Trigonal Al6P5Sb from first principles

Al6P5Sb was modelled from In6P5Sb (P3m1; itself made from InP by substitution) by replacing In by Al.

Our DFT code relaxed the cell in r2SCAN, with our DFT code's soft PAW datasets, plane waves to 500 eV, Gaussian smearing of 0.02 eV. That geometry also served for the hybrid HSE06 (VASP).

Computing times, on virtual CPUs of a shared AMD EPYC server
Method | k-points | One run
r2SCAN (our DFT code) | 7×7×1 | 31 s on 1 CPU
TPSS (VASP) | 7×7×1 | not given
MS-B86bl (VASP) | 7×7×1 | not given
revM11 (VASP) | 4×4×1 | not given
HSE06 (VASP) | 4×4×1 | not given
One run is the wall time to compute the 12-atom cell from scratch, at fixed geometry with those k-points, plus any analysis of its bands, orbitals and charges, which differs between methods.

Spin-orbit coupling is left out of the properties listed below, though the crystal holds Sb. The formation energy's elemental references include orthorhombic P. For the thermal conductivity, force constants were fitted to randomly displaced supercells, with k-meshes of their own, for the phonons' Boltzmann equation with three-phonon, four-phonon and isotope scattering. The crystal is perfect, ordered and at its 0 K volume, and conduction and scattering by electrons are left out. With r2SCAN or PBEsol, half of about 90 measured crystals came within a fifth and nine in ten within a factor of 2, not counting the softest and most anharmonic, for which no value is given. Where a gap was too narrow for Born charges, long-range dipole forces are left out, which in tests changed a value by up to about 10%. A random alloy can conduct several times less than an ordered one, and tens of times less if its masses differ widely. A learned potential lacks long-range dipole forces, and is typically 10 to 25% from DFT.

Property | Method and value
Band gap (eV) | r2SCAN gives 0.45, HSE06 gives 0.78
Formation energy (eV/atom) | r2SCAN gives −0.612
Volume per atom (Å³) | r2SCAN gives 21.87
Mean lattice thermal conductivity at 300 K (W/(m K)) | r2SCAN gives 38.4

In r2SCAN the gap is indirect; the valence edge is mainly Sb p; the conduction edge is mainly Al p and Al s. revM11 typically makes a semiconductor's gap 4.3 eV too wide. The hybrid revM11 in the program VASP disagrees on the band gap, giving 5.10 eV. PBEsol in our DFT code disagrees on the band gap, giving 0.09 eV.

At 0 K, r2SCAN finds no imaginary vibration at the zone centre.

The crystal is trigonal (P3m1). Its primitive cell in POSCAR format:
Al6P5Sb
1.0
3.9415 0 0
-1.9708 3.4135 0
0 0 19.5098
P Al Sb
5 6 1
Direct
0.6667 0.3333 0.2917
0.3333 0.6667 0.1303
0.6667 0.3333 0.6147
0.3333 0.6667 0.4532
0.6667 0.3333 0.9692
0.6667 0.3333 0.1696
0.3333 0.6667 0.0081
0.6667 0.3333 0.4924
0.3333 0.6667 0.331
0.6667 0.3333 0.8476
0.3333 0.6667 0.6532
0.3333 0.6667 0.789